Relaxed structures: InSbCl6

One point defect at a time was put into InSbCl6: Cl interstitial; Sb interstitial; He interstitial. The perfect cell has 24 atoms. Its lattice was held, and the atoms relaxed.

A neutral Cl interstitial in InSbCl6 (P312), 24-atom cell, spin-polarized, relaxed in r2SCAN+D3(BJ):
25
Lattice="-5.8136 3.6776 5.7049 -5.7685 3.7229 -5.7213 -6.4629 -6.1724 -0.05" pbc="T T T"
Cl -13.475 -1.18 -4.027
Cl -4.496 2.437 -4.036
Sb -6.209 0.436 -3.887
Sb -11.761 0.808 -3.865
Cl -13.177 1.723 -1.992
Cl -4.575 -0.556 -1.872
Cl -10.445 -0.427 -1.808
Cl -7.38 1.539 -1.842
Cl -13.524 -1.173 -0.094
In -5.909 0.403 -0.036
In -11.763 0.611 0.008
Cl -4.356 2.394 0.031
Cl -10.487 2.739 -0.011
Cl -13.231 5.547 0.02
Cl -7.446 -1.616 0.123
Cl -14.374 2.79 1.125
Cl -10.287 -0.695 1.626
Cl -7.383 1.557 1.665
Cl -4.544 -0.651 1.814
Sb -5.747 3.622 1.885
Cl -12.737 1.205 2.31
Cl -4.442 2.445 3.85
Cl -7.37 4.567 3.812
Cl -10.917 -0.443 5.099
In -12.273 -2.457 5.548

A neutral Cl interstitial in InSbCl6 (P312), 24-atom cell, spin-polarized, relaxed in rVV10:
25
Lattice="-5.7075 3.6969 5.7515 -5.662 3.7426 -5.7669 -6.3619 -6.2326 -0.0499" pbc="T T T"
Cl -8.617 -0.893 -4.678
Cl -13.273 -1.262 -4.034
Cl -4.367 2.433 -4.039
Sb -6.111 0.408 -3.918
Sb -11.532 0.786 -3.866
Cl -12.984 1.751 -1.968
Cl -4.454 -0.592 -1.936
Cl -10.234 -0.464 -1.78
Cl -7.3 1.572 -1.836
Cl -13.349 -1.222 -0.058
Cl -13.005 5.533 -0.105
In -5.806 0.385 -0.045
In -11.576 0.618 0.048
Cl -4.199 2.378 -0.027
Cl -10.24 2.776 0.014
Cl -7.358 -1.658 0.1
Cl -10.089 -0.711 1.709
Cl -7.285 1.495 1.737
Cl -4.387 -0.699 1.83
Sb -5.618 3.608 1.894
Cl -12.555 1.271 2.359
Cl -7.225 4.654 3.785
Cl -4.238 2.47 3.904
Cl -10.759 -0.381 5.079
In -12.057 -2.517 5.591

A neutral Sb interstitial in InSbCl6 (P312), 24-atom cell, spin-polarized, relaxed in r2SCAN+D3(BJ):
25
Lattice="-5.8136 3.6776 5.7049 -5.7685 3.7229 -5.7213 -6.4629 -6.1724 -0.05" pbc="T T T"
Cl -13.753 -1.416 -4.083
Cl -4.53 2.461 -4.139
Cl -10.287 3.852 -2.43
Cl -4.671 -0.594 -2.19
Cl -10.747 -0.32 -1.882
Cl -13.373 2.045 -1.916
Cl -7.454 1.405 -1.723
Cl -13.807 -1.164 -0.204
In -12.213 0.755 -0.114
Cl -7.708 -1.762 -0.002
In -6.017 0.341 0.007
Cl -4.934 -4.192 0.057
Cl -4.525 2.59 0.051
Cl -10.481 2.592 0.318
Sb -3.98 -1.067 1.384
Cl -10.841 -0.45 1.63
Cl -7.491 1.403 1.734
Cl -13.565 1.881 1.709
Sb -6.292 -2.905 1.801
Sb -5.982 3.705 1.806
Sb -11.969 4.038 1.794
Cl -10.735 -3.024 3.672
Cl -13.771 -1.196 3.859
Cl -7.266 1.644 5.123
In -5.933 3.687 5.54

A neutral Sb interstitial in InSbCl6 (P312), 24-atom cell, spin-polarized, relaxed in rVV10:
25
Lattice="-5.7075 3.6969 5.7515 -5.662 3.7426 -5.7669 -6.3619 -6.2326 -0.0499" pbc="T T T"
Cl -4.378 2.536 -4.12
Cl -7.258 4.709 -4.074
Cl -10.186 3.85 -2.412
Cl -4.52 -0.734 -2.177
Cl -10.521 -0.372 -1.91
Cl -13.177 2.09 -1.918
Cl -7.358 1.431 -1.755
Cl -13.636 -1.178 -0.235
In -11.974 0.749 -0.125
Cl -4.843 -4.19 -0.02
Cl -7.665 -1.753 -0.014
In -5.87 0.354 0.003
Cl -4.391 2.647 -0.031
Cl -10.186 2.589 0.315
Sb -3.846 -1.09 1.448
Cl -10.614 -0.417 1.696
Cl -13.373 1.919 1.724
Sb -6.268 -2.951 1.8
Cl -7.372 1.448 1.798
Sb -5.887 3.74 1.784
Sb -11.697 4.022 1.841
Cl -10.505 -3.118 3.672
Cl -13.606 -1.278 3.874
Cl -7.183 1.587 5.228
In -5.787 3.681 5.574

A neutral He interstitial in InSbCl6 (P312), 24-atom cell, relaxed in r2SCAN+D3(BJ):
{"group": "R32", "cell": {"a": 11.426, "c": 18.087}, "sites": [["Cl", "18f", 0.0933, 0.5591, 0.583], ["Cl", "18f", 0.0981, 0.5523, 0.9188], ["Cl", "18f", 0.1047, 0.5605, 0.2536], ["He", "3a", 0, 0, 0], ["In", "9d", 0, 0.6642, 0], ["Sb", "9d", 0, 0.3318, 0]]}

A neutral He interstitial in InSbCl6 (P312), 24-atom cell, relaxed in rVV10:
{"group": "R32", "cell": {"a": 11.519, "c": 17.772}, "sites": [["Cl", "18f", 0.0974, 0.5591, 0.0811], ["Cl", "18f", 0.103, 0.5562, 0.4162], ["Cl", "18f", 0.1058, 0.8785, 0.0837], ["He", "3b", 0, 0, 0.5], ["In", "9e", 0, 0.6644, 0.5], ["Sb", "9e", 0, 0.3324, 0.5]]}
